Relaxed structures: Y2PbZrO6

In Y2PbZrO6, every Zr atom was replaced by Ti or Sn. Each began in the structure of Y2PbZrO6, and the atoms and the lattice relaxed within its symmetry.

Y2PbZrO6 (R32), unstable to distortion according to a learned potential, relaxed in PBEsol (GPAW):
{"group": "R32", "cell": {"a": 5.904, "c": 14.523}, "sites": [["O", "9d", 0, 0.4022, 0], ["O", "9e", 0, 0.668, 0.5], ["Pb", "3a", 0, 0, 0], ["Y", "6c", 0, 0, 0.2502], ["Zr", "3b", 0, 0, 0.5]]}

Y2PbTiO6 (R32), held on the lattice of Y2PbZrO6, relaxed in PBEsol (GPAW):
{"group": "R32", "cell": {"a": 5.904, "c": 14.523}, "sites": [["O", "9d", 0, 0.399, 0], ["O", "9e", 0, 0.6916, 0.5], ["Pb", "3a", 0, 0, 0], ["Ti", "3b", 0, 0, 0.5], ["Y", "6c", 0, 0, 0.252]]}
